Relaxed structures: NbCo2B2

In NbCo2B2, a fraction x of the Nb atoms was replaced by Ta. Every composition used one cell of 10 atoms with 2 of these sites, and the atoms and the lattice relaxed.

NbCo2B2 (Fmmm), relaxed in r2SCAN (our DFT code):
{"group": "Fmmm", "cell": {"a": 4.755, "b": 4.758, "c": 8.439}, "sites": [["B", "8i", 0, 0, 0.3902], ["Co", "8f", 0.25, 0.25, 0.25], ["Nb", "4a", 0, 0, 0]]}

NbCo2B2 (Fmmm), relaxed in PBEsol (our DFT code):
{"group": "Fmmm", "cell": {"a": 4.729, "b": 4.734, "c": 8.437}, "sites": [["B", "8i", 0, 0, 0.3914], ["Co", "8f", 0.25, 0.25, 0.25], ["Nb", "4a", 0, 0, 0]]}

NbCo2B2 (Fmmm), relaxed in optB86b-vdW (VASP):
{"group": "Fmmm", "cell": {"a": 4.762, "b": 4.767, "c": 8.487}, "sites": [["B", "8i", 0, 0, 0.3918], ["Co", "8f", 0.25, 0.25, 0.25], ["Nb", "4a", 0, 0, 0]]}

NbCo2B2 (Fmmm), relaxed in r2SCAN-L (VASP):
{"group": "Fmmm", "cell": {"a": 4.761, "b": 4.765, "c": 8.475}, "sites": [["B", "8i", 0, 0, 0.3921], ["Co", "8f", 0.25, 0.25, 0.25], ["Nb", "4a", 0, 0, 0]]}

NbCo2B2 (Fmmm), relaxed in r2SCAN+rVV10 (our DFT code):
{"group": "Fmmm", "cell": {"a": 4.746, "b": 4.749, "c": 8.425}, "sites": [["B", "8i", 0, 0, 0.3902], ["Co", "8f", 0.25, 0.25, 0.25], ["Nb", "4a", 0, 0, 0]]}

NbCo2B2 (Fmmm), relaxed in HSE06 (our DFT code):
{"group": "Fmmm", "cell": {"a": 4.754, "b": 4.755, "c": 8.331}, "sites": [["B", "8i", 0, 0, 0.3876], ["Co", "8f", 0.25, 0.25, 0.25], ["Nb", "4a", 0, 0, 0]]}

NbCo2B2 (Fmmm), relaxed in LDA (SIESTA):
{"group": "Fmmm", "cell": {"a": 4.697, "b": 4.701, "c": 8.415}, "sites": [["B", "8i", 0, 0, 0.392], ["Co", "8f", 0.25, 0.25, 0.25], ["Nb", "4a", 0, 0, 0]]}

TaNbCo4B4 (Cmmm), relaxed in PBEsol (our DFT code):
{"group": "Cmmm", "cell": {"a": 4.731, "b": 8.426, "c": 4.727}, "sites": [["B", "4i", 0, 0.3917, 0], ["B", "4j", 0, 0.1085, 0.5], ["Co", "8m", 0.25, 0.25, 0.25], ["Nb", "2c", 0, 0.5, 0.5], ["Ta", "2a", 0, 0, 0]]}

TaNbCo4B4 (Cmmm), relaxed in optB86b-vdW (VASP):
{"group": "Cmmm", "cell": {"a": 4.762, "b": 8.468, "c": 4.757}, "sites": [["B", "4i", 0, 0.3923, 0], ["B", "4j", 0, 0.1079, 0.5], ["Co", "8m", 0.25, 0.25, 0.2499], ["Nb", "2c", 0, 0.5, 0.5], ["Ta", "2a", 0, 0, 0]]}

TaNbCo4B4 (Cmmm), relaxed in r2SCAN-L (VASP):
{"group": "Cmmm", "cell": {"a": 4.76, "b": 8.466, "c": 4.756}, "sites": [["B", "4i", 0, 0.3924, 0], ["B", "4j", 0, 0.1078, 0.5], ["Co", "8m", 0.25, 0.25, 0.25], ["Nb", "2c", 0, 0.5, 0.5], ["Ta", "2a", 0, 0, 0]]}

TaNbCo4B4 (Cmmm), relaxed in r2SCAN+rVV10 (our DFT code):
{"group": "Cmmm", "cell": {"a": 4.742, "b": 8.414, "c": 4.74}, "sites": [["B", "4i", 0, 0.3908, 0], ["B", "4j", 0, 0.1094, 0.5], ["Co", "8m", 0.25, 0.25, 0.25], ["Nb", "2c", 0, 0.5, 0.5], ["Ta", "2a", 0, 0, 0]]}

TaNbCo4B4 (Cmmm), relaxed in HSE06 (our DFT code):
{"group": "Cmmm", "cell": {"a": 4.752, "b": 8.328, "c": 4.753}, "sites": [["B", "4i", 0, 0.388, 0], ["B", "4j", 0, 0.1122, 0.5], ["Co", "8m", 0.25, 0.25, 0.2502], ["Nb", "2c", 0, 0.5, 0.5], ["Ta", "2a", 0, 0, 0]]}

TaNbCo4B4 (Cmmm), relaxed in LDA (SIESTA):
{"group": "Cmmm", "cell": {"a": 4.696, "b": 8.399, "c": 4.693}, "sites": [["B", "4i", 0, 0.3925, 0], ["B", "4j", 0, 0.1077, 0.5], ["Co", "8m", 0.25, 0.25, 0.2499], ["Nb", "2c", 0, 0.5, 0.5], ["Ta", "2a", 0, 0, 0]]}

TaCo2B2 (Fmmm), relaxed in r2SCAN (our DFT code):
{"group": "Fmmm", "cell": {"a": 4.744, "b": 4.745, "c": 8.418}, "sites": [["B", "8i", 0, 0, 0.391], ["Co", "8f", 0.25, 0.25, 0.25], ["Ta", "4a", 0, 0, 0]]}

TaCo2B2 (Fmmm), relaxed in PBEsol (our DFT code):
{"group": "Fmmm", "cell": {"a": 4.725, "b": 4.729, "c": 8.415}, "sites": [["B", "8i", 0, 0, 0.3918], ["Co", "8f", 0.25, 0.25, 0.25], ["Ta", "4a", 0, 0, 0]]}

TaCo2B2 (Fmmm), relaxed in optB86b-vdW (VASP):
{"group": "Fmmm", "cell": {"a": 4.751, "b": 4.756, "c": 8.449}, "sites": [["B", "8i", 0, 0, 0.3926], ["Co", "8f", 0.25, 0.25, 0.25], ["Ta", "4a", 0, 0, 0]]}

TaCo2B2 (Fmmm), relaxed in HSE06 (our DFT code):
{"group": "Fmmm", "cell": {"a": 4.749, "b": 4.75, "c": 8.326}, "sites": [["B", "8i", 0, 0, 0.3883], ["Co", "8f", 0.25, 0.25, 0.25], ["Ta", "4a", 0, 0, 0]]}
